Relaxed structures: Pb6ZnSe7

In Pb6ZnSe7, every Zn atom was replaced by Mg or Cd. Each began in the structure of Pb6ZnSe7, and the atoms and the lattice relaxed within its symmetry.

Pb6CdSe7 (R-3m), held on the lattice of Pb6ZnSe7, relaxed in PBEsol:
{"group": "R-3m", "cell": {"a": 4.225, "c": 72.793}, "sites": [["Cd", "3b", 0, 0, 0.5], ["Pb", "6c", 0, 0, 0.0732], ["Pb", "6c", 0, 0, 0.2115], ["Pb", "6c", 0, 0, 0.3577], ["Se", "3a", 0, 0, 0], ["Se", "6c", 0, 0, 0.1466], ["Se", "6c", 0, 0, 0.2846], ["Se", "6c", 0, 0, 0.4308]]}
